Relaxed structures: Mn3Sn

In Mn3Sn, one Sn atom in 6 was replaced by Zn, Ge or In. All runs used one cell of 24 atoms, in which the atoms and the lattice relaxed.

Zn substituting for Sn in Mn3Sn (P63/mmc), 1 in 6, spin-polarized, relaxed in r2SCAN:
{"group": "R32", "cell": {"a": 9.923, "c": 13.782}, "sites": [["Mn", "9d", 0, 0.8292, 0], ["Mn", "9e", 0, 0.5071, 0.5], ["Mn", "18f", 0.0006, 0.8323, 0.3371], ["Mn", "18f", 0.0043, 0.5032, 0.1665], ["Sn", "6c", 0, 0, 0.1675], ["Sn", "9d", 0, 0.3326, 0], ["Zn", "3b", 0, 0, 0.5]]}

Zn substituting for Sn in Mn3Sn (P63/mmc), 1 in 6, spin-polarized, relaxed in PBEsol:
{"group": "R32", "cell": {"a": 9.211, "c": 12.676}, "sites": [["Mn", "9d", 0, 0.5198, 0], ["Mn", "9e", 0, 0.8154, 0.5], ["Mn", "18f", 0.0009, 0.8231, 0.8372], ["Mn", "18f", 0.0071, 0.5189, 0.666], ["Sn", "6c", 0, 0, 0.3331], ["Sn", "9e", 0, 0.3329, 0.5], ["Zn", "3a", 0, 0, 0]]}

Ge substituting for Sn in Mn3Sn (P63/mmc), 1 in 6, spin-polarized, relaxed in r2SCAN:
{"group": "R32", "cell": {"a": 9.899, "c": 13.742}, "sites": [["Ge", "3a", 0, 0, 0], ["Mn", "9d", 0, 0.5051, 0], ["Mn", "9e", 0, 0.8283, 0.5], ["Mn", "18f", 0.0007, 0.8338, 0.8363], ["Mn", "18f", 0.0049, 0.5043, 0.6663], ["Sn", "6c", 0, 0, 0.3332], ["Sn", "9e", 0, 0.3325, 0.5]]}

Ge substituting for Sn in Mn3Sn (P63/mmc), 1 in 6, spin-polarized, relaxed in PBEsol:
{"group": "R32", "cell": {"a": 9.212, "c": 12.688}, "sites": [["Ge", "3a", 0, 0, 0], ["Mn", "9d", 0, 0.5182, 0], ["Mn", "9e", 0, 0.813, 0.5], ["Mn", "18f", 0.0015, 0.8258, 0.8364], ["Mn", "18f", 0.0065, 0.5173, 0.6658], ["Sn", "6c", 0, 0, 0.3348], ["Sn", "9e", 0, 0.3321, 0.5]]}

In substituting for Sn in Mn3Sn (P63/mmc), 1 in 6, spin-polarized, relaxed in PBEsol:
{"group": "R32", "cell": {"a": 9.302, "c": 12.734}, "sites": [["In", "3b", 0, 0, 0.5], ["Mn", "9d", 0, 0.8196, 0], ["Mn", "9e", 0, 0.5165, 0.5], ["Mn", "18f", 0.0005, 0.8156, 0.6663], ["Mn", "18f", 0.0006, 0.5166, 0.833], ["Sn", "6c", 0, 0, 0.1682], ["Sn", "9d", 0, 0.3339, 0]]}
